Relaxed structures: Ni3Ge

In Ni3Ge, every Ni atom was replaced by Co, Ru, Pd or Pt. Each began in the structure of Ni3Ge, and the atoms and the lattice relaxed within its symmetry.

Ni3Ge (P63/mmc), relaxed in r2SCAN:
{"group": "P6_3/mmc", "cell": {"a": 5.024, "c": 4.038}, "sites": [["Ge", "2c", "1/3", "2/3", 0.25], ["Ni", "6h", 0.1661, 0.3321, 0.75]]}

Ni3Ge (P63/mmc), relaxed in PBEsol:
{"group": "P6_3/mmc", "cell": {"a": 5.014, "c": 4.026}, "sites": [["Ge", "2c", "1/3", "2/3", 0.25], ["Ni", "6h", 0.166, 0.332, 0.75]]}

Ni3Ge (P63/mmc), relaxed in r2SCAN+rVV10:
{"group": "P6_3/mmc", "cell": {"a": 5.007, "c": 4.026}, "sites": [["Ge", "2c", "1/3", "2/3", 0.25], ["Ni", "6h", 0.166, 0.3321, 0.75]]}

Ni3Ge (P63/mmc), relaxed in HSE06:
{"group": "P6_3/mmc", "cell": {"a": 5.013, "c": 4.041}, "sites": [["Ge", "2c", "1/3", "2/3", 0.25], ["Ni", "6h", 0.1669, 0.3339, 0.75]]}

Co3Ge (P63/mmc), spin-polarized, relaxed in r2SCAN:
{"group": "P6_3/mmc", "cell": {"a": 5.017, "c": 4.143}, "sites": [["Co", "6h", 0.1663, 0.3326, 0.75], ["Ge", "2c", "1/3", "2/3", 0.25]]}

Co3Ge (P63/mmc), spin-polarized, relaxed in PBEsol:
{"group": "P6_3/mmc", "cell": {"a": 5.005, "c": 4.007}, "sites": [["Co", "6h", 0.1659, 0.3319, 0.75], ["Ge", "2c", "1/3", "2/3", 0.25]]}

Co3Ge (P63/mmc), spin-polarized, relaxed in r2SCAN+rVV10:
{"group": "P6_3/mmc", "cell": {"a": 4.999, "c": 4.126}, "sites": [["Co", "6h", 0.1665, 0.3329, 0.75], ["Ge", "2c", "1/3", "2/3", 0.25]]}

Co3Ge (P63/mmc), spin-polarized, relaxed in HSE06 (doubtful):
{"group": "P6_3/mmc", "cell": {"a": 5.098, "c": 4.231}, "sites": [["Co", "6h", 0.1623, 0.3246, 0.75], ["Ge", "2c", "1/3", "2/3", 0.25]]}

Ru3Ge (P63/mmc), relaxed in PBEsol:
{"group": "P6_3/mmc", "cell": {"a": 5.437, "c": 4.242}, "sites": [["Ge", "2c", "1/3", "2/3", 0.25], ["Ru", "6h", 0.169, 0.338, 0.75]]}

Ru3Ge (P63/mmc), relaxed in r2SCAN+rVV10:
{"group": "P6_3/mmc", "cell": {"a": 5.443, "c": 4.249}, "sites": [["Ge", "2c", "1/3", "2/3", 0.25], ["Ru", "6h", 0.1692, 0.3385, 0.75]]}

Ru3Ge (P63/mmc), relaxed in HSE06:
{"group": "P6_3/mmc", "cell": {"a": 5.437, "c": 4.221}, "sites": [["Ge", "2c", "1/3", "2/3", 0.25], ["Ru", "6h", 0.1701, 0.3403, 0.75]]}

Pd3Ge (P63/mmc), unstable to distortion according to a learned potential, relaxed in r2SCAN:
{"group": "P6_3/mmc", "cell": {"a": 5.571, "c": 4.397}, "sites": [["Ge", "2c", "1/3", "2/3", 0.25], ["Pd", "6h", 0.1696, 0.3392, 0.75]]}

Pd3Ge (P63/mmc), unstable to distortion according to a learned potential, relaxed in PBEsol:
{"group": "P6_3/mmc", "cell": {"a": 5.53, "c": 4.37}, "sites": [["Ge", "2c", "1/3", "2/3", 0.25], ["Pd", "6h", 0.1693, 0.3385, 0.75]]}

Pd3Ge (P63/mmc), unstable to distortion according to a learned potential, relaxed in r2SCAN+rVV10:
{"group": "P6_3/mmc", "cell": {"a": 5.544, "c": 4.382}, "sites": [["Ge", "2c", "1/3", "2/3", 0.25], ["Pd", "6h", 0.1695, 0.3389, 0.75]]}

Pd3Ge (P63/mmc), unstable to distortion according to a learned potential, relaxed in HSE06:
{"group": "P6_3/mmc", "cell": {"a": 5.569, "c": 4.379}, "sites": [["Ge", "2c", "1/3", "2/3", 0.25], ["Pd", "6h", 0.1702, 0.3403, 0.75]]}

Pt3Ge (P63/mmc), unstable to distortion according to a learned potential, relaxed in r2SCAN:
{"group": "P6_3/mmc", "cell": {"a": 5.667, "c": 4.385}, "sites": [["Ge", "2c", "1/3", "2/3", 0.25], ["Pt", "6h", 0.1697, 0.3394, 0.75]]}

Pt3Ge (P63/mmc), unstable to distortion according to a learned potential, relaxed in PBEsol:
{"group": "P6_3/mmc", "cell": {"a": 5.606, "c": 4.414}, "sites": [["Ge", "2c", "1/3", "2/3", 0.25], ["Pt", "6h", 0.1688, 0.3376, 0.75]]}

Pt3Ge (P63/mmc), unstable to distortion according to a learned potential, relaxed in r2SCAN+rVV10:
{"group": "P6_3/mmc", "cell": {"a": 5.626, "c": 4.397}, "sites": [["Ge", "2c", "1/3", "2/3", 0.25], ["Pt", "6h", 0.1693, 0.3386, 0.75]]}

Pt3Ge (P63/mmc), unstable to distortion according to a learned potential, relaxed in HSE06:
{"group": "P6_3/mmc", "cell": {"a": 5.616, "c": 4.422}, "sites": [["Ge", "2c", "1/3", "2/3", 0.25], ["Pt", "6h", 0.1695, 0.3389, 0.75]]}

Pt3Ge (P63/mmc), held on the lattice of Ni3Ge, relaxed in r2SCAN:
{"group": "P6_3/mmc", "cell": {"a": 5.024, "c": 4.038}, "sites": [["Ge", "2c", "1/3", "2/3", 0.25], ["Pt", "6h", 0.1691, 0.3381, 0.75]]}

Pt3Ge (P63/mmc), held on the lattice of Ni3Ge, relaxed in PBEsol:
{"group": "P6_3/mmc", "cell": {"a": 5.014, "c": 4.026}, "sites": [["Ge", "2c", "1/3", "2/3", 0.25], ["Pt", "6h", 0.169, 0.3379, 0.75]]}

Pt3Ge (P63/mmc), held on the lattice of Ni3Ge, relaxed in r2SCAN+rVV10:
{"group": "P6_3/mmc", "cell": {"a": 5.007, "c": 4.025}, "sites": [["Ge", "2c", "1/3", "2/3", 0.25], ["Pt", "6h", 0.1691, 0.3381, 0.75]]}

Pt3Ge (P63/mmc), held on the lattice of Ni3Ge, relaxed in HSE06:
{"group": "P6_3/mmc", "cell": {"a": 5.014, "c": 4.04}, "sites": [["Ge", "2c", "1/3", "2/3", 0.25], ["Pt", "6h", 0.1691, 0.3383, 0.75]]}
